Relaxed structures: KRuO4

In KRuO4, one K atom in 4 was replaced by Rb, Sr or Cs. All runs used one cell of 24 atoms, in which the atoms and the lattice relaxed.

KRuO4 (I41/a), spin-polarized, relaxed in r2SCAN:
{"group": "I4_1/a", "origin": 2, "cell": {"a": 5.636, "c": 12.656}, "sites": [["K", "4b", 0, 0.25, 0.625], ["O", "16f", 0.1211, 0.0252, 0.2001], ["Ru", "4a", 0, 0.25, 0.125]]}

Rb substituting for K in KRuO4 (I41/a), 1 in 4, spin-polarized, relaxed in r2SCAN:
24
Lattice="-2.845 -2.8452 6.3882 2.845 2.8452 6.3882 -5.6924 5.6927 0" pbc="T T T"
O -1.575 0.65 2.198
O -4.137 5.049 2.276
Rb -0.001 2.846 3.196
Ru -2.847 5.692 3.221
O -2.215 -1.297 4.113
O -3.476 1.298 4.113
O -2.187 4.428 4.191
O -3.506 6.956 4.191
O -4.99 4.402 5.41
O -0.696 1.232 5.476
Ru -5.716 0.042 6.387
K 2.84 2.84 6.388
K -2.841 2.851 6.388
Ru -5.668 5.652 6.387
O -1.223 -0.759 7.335
O -4.468 0.761 7.335
O -1.299 5.052 7.332
O -4.395 6.332 7.332
O -1.271 2.197 8.586
O -4.402 3.49 8.664
Ru -0.001 2.846 9.556
K -2.847 5.692 9.579
O -3.549 4.138 11.798
O -2.151 1.615 11.864

Rb substituting for K in KRuO4 (I41/a), 1 in 4, spin-polarized, relaxed in PBEsol:
24
Lattice="-2.8435 -2.8441 6.3735 2.8435 2.8441 6.3735 -5.6901 5.6913 0" pbc="T T T"
K -5.685 5.685 0
O -1.578 0.633 2.169
O -4.117 5.046 2.24
Rb -0.001 2.845 3.19
Ru -2.846 5.691 3.214
O -2.209 -1.275 4.136
O -3.48 1.277 4.136
O -2.204 4.429 4.204
O -3.487 6.952 4.204
O -0.687 1.229 5.437
O -5.002 4.413 5.371
Ru -5.708 0.039 6.373
K -2.85 2.852 6.374
Ru -5.67 5.654 6.373
O -1.222 -0.745 7.343
O -4.467 0.746 7.343
O -1.286 5.059 7.341
O -4.405 6.322 7.341
O -1.267 2.213 8.542
O -4.418 3.491 8.613
Ru -0.001 2.845 9.533
K -2.846 5.691 9.556
O -3.533 4.124 11.745
O -2.158 1.616 11.811

Sr substituting for K in KRuO4 (I41/a), 1 in 4, spin-polarized, relaxed in r2SCAN:
24
Lattice="-2.7776 -2.7597 6.2457 2.7776 2.7597 6.2457 -5.555 5.5191 0" pbc="T T T"
Ru -2.711 2.687 0.007
O -4.019 4.798 2.116
O -1.47 0.73 2.256
Ru -2.778 0 3.148
K -5.555 2.759 3.122
Sr 0 2.76 3.123
O -2.028 4.234 3.988
O -3.527 6.805 3.988
O -2.077 -1.245 4.115
O -3.478 1.245 4.115
O -0.667 1.345 5.215
O -4.94 4.322 5.302
K -2.811 2.802 6.236
K -2.744 8.236 6.236
Ru -0.066 0.072 6.253
O -1.358 -0.569 7.239
O -4.197 0.569 7.239
O -1.164 4.767 7.259
O -4.391 6.271 7.259
O -4.314 3.481 8.361
O -1.308 2.029 8.501
Ru -5.555 2.759 9.32
O -2.11 1.415 11.461
O -3.392 3.957 11.548

Sr substituting for K in KRuO4 (I41/a), 1 in 4, spin-polarized, relaxed in PBEsol:
24
Lattice="-2.7676 -2.7556 6.2258 2.7676 2.7556 6.2258 -5.54 5.516 0" pbc="T T T"
Ru -2.701 2.685 0.004
O -4.007 4.788 2.085
O -1.469 0.743 2.258
K -5.539 2.759 3.114
Sr -0.001 2.757 3.112
Ru -2.769 0.001 3.159
O -2.011 4.231 3.967
O -3.531 6.799 3.967
O -2.058 -1.241 4.13
O -3.48 1.243 4.13
O -0.665 1.343 5.185
O -4.916 4.323 5.28
Ru -0.069 0.073 6.23
K -2.79 2.803 6.218
K -2.753 8.226 6.218
O -1.366 -0.554 7.218
O -4.171 0.556 7.218
O -1.163 4.764 7.242
O -4.379 6.266 7.242
O -4.303 3.486 8.311
O -1.301 2.015 8.483
Ru -5.539 2.759 9.279
O -2.105 1.415 11.411
O -3.394 3.951 11.506

Cs substituting for K in KRuO4 (I41/a), 1 in 4, spin-polarized, relaxed in r2SCAN:
24
Lattice="-2.8749 -2.8764 6.4721 2.8749 2.8764 6.4721 -5.7662 5.769 0" pbc="T T T"
O -1.629 0.606 2.136
O -4.177 5.183 2.339
Ru -2.887 5.765 3.324
O -2.342 -1.297 4.158
O -3.416 1.305 4.158
O -2.239 4.531 4.338
O -3.535 6.999 4.338
O -5.028 4.453 5.448
O -0.692 1.2 5.612
Ru -5.822 0.1 6.463
K -2.877 2.897 6.472
Ru -5.702 5.677 6.463
K -2.898 8.633 6.472
O -1.167 -0.858 7.395
O -4.591 0.866 7.395
O -1.346 5.184 7.418
O -4.429 6.346 7.418
O -1.254 2.278 8.608
O -4.472 3.47 8.811
Ru -0.004 2.88 9.631
Cs -2.879 0.004 9.697
K -2.887 5.765 9.703
O -3.621 4.2 11.92
O -2.191 1.685 12.084

Cs substituting for K in KRuO4 (I41/a), 1 in 4, spin-polarized, relaxed in PBEsol:
24
Lattice="-2.8684 -2.8738 6.4605 2.8684 2.8738 6.4605 -5.7577 5.7685 0" pbc="T T T"
O -1.584 0.566 2.158
O -4.172 5.154 2.33
Cs -0.005 2.879 3.235
Ru -2.884 5.763 3.305
O -2.308 -1.303 4.14
O -3.439 1.314 4.14
O -2.277 4.496 4.309
O -3.491 7.031 4.309
O -5.053 4.462 5.415
O -0.703 1.189 5.575
Ru -5.791 0.103 6.455
K -2.892 2.901 6.46
Ru -5.714 5.676 6.455
K -2.877 8.625 6.46
O -1.174 -0.845 7.422
O -4.573 0.855 7.422
O -1.327 5.193 7.421
O -4.441 6.334 7.421
O -1.295 2.319 8.619
O -4.465 3.499 8.791
Ru -0.005 2.879 9.624
K -2.884 5.763 9.676
O -3.583 4.191 11.875
O -2.176 1.695 12.035
